Relaxed structures: CdNb2O6

Biaxial strain was applied to CdNb2O6 in the (001) plane. Positive strain is tensile. Indices refer to the conventional cell of the ordered crystal (C2/m). The atoms and the rest of the lattice relaxed, so that the only stress is the imposed one.

CdNb2O6 (C2/m), relaxed in PBEsol (GPAW) (doubtful: two programs disagree under PBEsol):
{"group": "C2/m", "cell": {"a": 9.931, "b": 3.766, "c": 6.998, "beta": 115.45}, "sites": [["Cd", "2a", 0, 0, 0], ["Nb", "4i", 0.1802, 0, 0.6342], ["O", "4i", 0.0175, 0, 0.6944], ["O", "4i", 0.1604, 0.5, 0.1129], ["O", "4i", 0.1973, 0.5, 0.565]]}

CdNb2O6 (C2/m), relaxed in LDA (SIESTA):
{"group": "C2/m", "cell": {"a": 9.875, "b": 3.75, "c": 6.92, "beta": 115.87}, "sites": [["Cd", "2a", 0, 0, 0], ["Nb", "4i", 0.1796, 0, 0.6348], ["O", "4i", 0.0126, 0, 0.6914], ["O", "4i", 0.1584, 0.5, 0.104], ["O", "4i", 0.1991, 0.5, 0.5656]]}

CdNb2O6 (C2/m), -1.2% biaxial strain in the (001) plane, relaxed in r2SCAN (VASP):
{"group": "C2/m", "cell": {"a": 9.875, "b": 3.741, "c": 7.107, "beta": 114.78}, "sites": [["Cd", "2a", 0, 0, 0], ["Nb", "4i", 0.1803, 0, 0.6365], ["O", "4i", 0.0141, 0, 0.6915], ["O", "4i", 0.162, 0.5, 0.1122], ["O", "4i", 0.1971, 0.5, 0.5646]]}

CdNb2O6 (C2/m), -1.2% biaxial strain in the (001) plane, relaxed in PBEsol (GPAW):
{"group": "C2/m", "cell": {"a": 9.812, "b": 3.721, "c": 7.051, "beta": 114.83}, "sites": [["Cd", "2a", 0, 0, 0], ["Nb", "4i", 0.1803, 0, 0.6363], ["O", "4i", 0.0147, 0, 0.6929], ["O", "4i", 0.1612, 0.5, 0.1125], ["O", "4i", 0.1962, 0.5, 0.5636]]}

CdNb2O6 (C2/m), -1.2% biaxial strain in the (001) plane, relaxed in LDA (SIESTA):
{"group": "C2/m", "cell": {"a": 9.761, "b": 3.705, "c": 6.965, "beta": 115.17}, "sites": [["Cd", "2a", 0, 0, 0], ["Nb", "4i", 0.1796, 0, 0.637], ["O", "4i", 0.0095, 0, 0.6898], ["O", "4i", 0.1598, 0.5, 0.1038], ["O", "4i", 0.1977, 0.5, 0.5637]]}

CdNb2O6 (C2/m), -2.4% biaxial strain in the (001) plane, relaxed in r2SCAN (VASP):
{"group": "C2/m", "cell": {"a": 9.755, "b": 3.696, "c": 7.163, "beta": 114.09}, "sites": [["Cd", "2a", 0, 0, 0], ["Nb", "4i", 0.1804, 0, 0.6388], ["O", "4i", 0.0114, 0, 0.6905], ["O", "4i", 0.163, 0.5, 0.1119], ["O", "4i", 0.1957, 0.5, 0.5628]]}

CdNb2O6 (C2/m), -2.4% biaxial strain in the (001) plane, relaxed in PBEsol (GPAW):
{"group": "C2/m", "cell": {"a": 9.693, "b": 3.676, "c": 7.106, "beta": 114.16}, "sites": [["Cd", "2a", 0, 0, 0], ["Nb", "4i", 0.1805, 0, 0.6387], ["O", "4i", 0.012, 0, 0.6917], ["O", "4i", 0.1622, 0.5, 0.112], ["O", "4i", 0.1948, 0.5, 0.5618]]}

CdNb2O6 (C2/m), -2.4% biaxial strain in the (001) plane, relaxed in LDA (SIESTA):
{"group": "C2/m", "cell": {"a": 9.642, "b": 3.66, "c": 7.014, "beta": 114.46}, "sites": [["Cd", "2a", 0, 0, 0], ["Nb", "4i", 0.1796, 0, 0.6394], ["O", "4i", 0.0065, 0, 0.6886], ["O", "4i", 0.1612, 0.5, 0.1034], ["O", "4i", 0.1959, 0.5, 0.5614]]}

CdNb2O6 (C2/m), -3.6% biaxial strain in the (001) plane, relaxed in r2SCAN (VASP):
{"group": "C2/m", "cell": {"a": 9.635, "b": 3.65, "c": 7.226, "beta": 113.35}, "sites": [["Cd", "2a", 0, 0, 0], ["Nb", "4i", 0.1808, 0, 0.6415], ["O", "4i", 0.009, 0, 0.69], ["O", "4i", 0.1642, 0.5, 0.1116], ["O", "4i", 0.1938, 0.5, 0.5607]]}

CdNb2O6 (C2/m), -3.6% biaxial strain in the (001) plane, relaxed in PBEsol (GPAW):
{"group": "C2/m", "cell": {"a": 9.573, "b": 3.631, "c": 7.17, "beta": 113.44}, "sites": [["Cd", "2a", 0, 0, 0], ["Nb", "4i", 0.1809, 0, 0.6413], ["O", "4i", 0.0096, 0, 0.691], ["O", "4i", 0.1633, 0.5, 0.1116], ["O", "4i", 0.193, 0.5, 0.5597]]}

CdNb2O6 (C2/m), -3.6% biaxial strain in the (001) plane, relaxed in LDA (SIESTA):
{"group": "C2/m", "cell": {"a": 9.524, "b": 3.615, "c": 7.07, "beta": 113.7}, "sites": [["Cd", "2a", 0, 0, 0], ["Nb", "4i", 0.1798, 0, 0.6421], ["O", "4i", 0.0039, 0, 0.6879], ["O", "4i", 0.1627, 0.5, 0.1031], ["O", "4i", 0.1936, 0.5, 0.5586]]}

CdNb2O6 (C2/m), -3.6% biaxial strain in the (001) plane, other dimensions held, relaxed in r2SCAN (VASP):
{"group": "C2/m", "cell": {"a": 9.635, "b": 3.65, "c": 7.011, "beta": 114.63}, "sites": [["Cd", "2a", 0, 0, 0], ["Nb", "4i", 0.1807, 0, 0.643], ["O", "4i", 0.0078, 0, 0.6896], ["O", "4i", 0.1632, 0.5, 0.0984], ["O", "4i", 0.196, 0.5, 0.5633]]}

CdNb2O6 (C2/m), -3.6% biaxial strain in the (001) plane, other dimensions held, relaxed in PBEsol (GPAW):
{"group": "C2/m", "cell": {"a": 9.574, "b": 3.631, "c": 6.951, "beta": 114.64}, "sites": [["Cd", "2a", 0, 0, 0], ["Nb", "4i", 0.1808, 0, 0.6431], ["O", "4i", 0.0084, 0, 0.6909], ["O", "4i", 0.1625, 0.5, 0.0982], ["O", "4i", 0.1949, 0.5, 0.5619]]}

CdNb2O6 (C2/m), -3.6% biaxial strain in the (001) plane, other dimensions held, relaxed in LDA (SIESTA):
{"group": "C2/m", "cell": {"a": 9.524, "b": 3.615, "c": 6.876, "beta": 115.09}, "sites": [["Cd", "2a", 0, 0, 0], ["Nb", "4i", 0.1807, 0, 0.645], ["O", "4i", 0.0037, 0, 0.6879], ["O", "4i", 0.1614, 0.5, 0.0875], ["O", "4i", 0.1966, 0.5, 0.5621]]}
